Crystal record: In2Ga2SSe5 (P-3m1)

The starting structure is that of In2Se3 (C2/m), with 1/6 of the Se replaced by S and 1/2 of the In replaced by Ga in one ordered arrangement.

We optimised the atoms and lattice with plane-wave r2SCAN+D3(BJ) in VASP, keeping the symmetry. We then ran LAK (VASP) on the result. For comparison we relaxed it with rev-vdW-DF2 (VASP).

Computing times, on virtual CPUs of a shared Intel Xeon server
Method | k-points | One run
r2SCAN+D3(BJ) (VASP) | 9×9×2 | not given
r2SCAN+D3(BJ) (GPAW) | 9×9×2 | 2.5 min on 8 CPUs
rev-vdW-DF2 (VASP) | 9×9×2 | not given
LAK (VASP) | 9×9×2 | not given
HSE06+D3(BJ) (VASP) | 8×8×2 | not given
HSE12 (VASP) | 8×8×2 | not given
One run is the wall time to compute the 10-atom cell from scratch, at fixed geometry with those k-points, plus any analysis of its bands, orbitals and charges, which differs between methods. HSE06+D3(BJ) (VASP) takes its exact exchange from every second k-point along each axis. HSE12 (VASP) takes its exact exchange from every second k-point along each axis.

A machine-learned potential finds that this structure, once disturbed, distorts and gains at least 23 meV per atom. The formation energy's elemental references include the S8 molecule. The density of states is a broadened average over interpolated bands, and can be 20% or more from the value at the Fermi level itself. A review of the runs doubts the density of states, as the average over energy may be far from the value at the Fermi level itself, and can even change the other way.

{"space_group": "P-3m1 (No. 164)", "abc_angstrom": [3.8, 3.8, 18.771], "angles": [90, 90, 120], "sites": [["S", "1a", 0, 0, 0], ["Ga", "2d", 0.3333, 0.6667, 0.406], ["Se", "2d", 0.3333, 0.6667, 0.1693], ["Se", "2d", 0.6667, 0.3333, 0.3424], ["Se", "1b", 0, 0, 0.5], ["In", "2d", 0.6667, 0.3333, 0.0946]]}

Property | Method and value
Band gap (eV) | r2SCAN+D3(BJ) gives 0.00, rev-vdW-DF2 gives 0.00, LAK gives 0.22
Formation energy (eV/atom) | r2SCAN+D3(BJ) gives −0.591, rev-vdW-DF2 gives −0.455
Volume per atom (Å³) | r2SCAN+D3(BJ) gives 23.47, rev-vdW-DF2 gives 23.63
Density of states at E_F (states/eV per atom) | r2SCAN+D3(BJ) gives 0.23, rev-vdW-DF2 gives 0.40

It has no band gap in r2SCAN+D3(BJ), and the states at the Fermi level are mainly Se p. BEEF-vdW in the program VASP disagrees on the volume per atom, giving 26.01 Å³.

At 0 K, BEEF-vdW in the program VASP finds it unstable, with imaginary vibration at the zone centre (down to 141i cm⁻¹).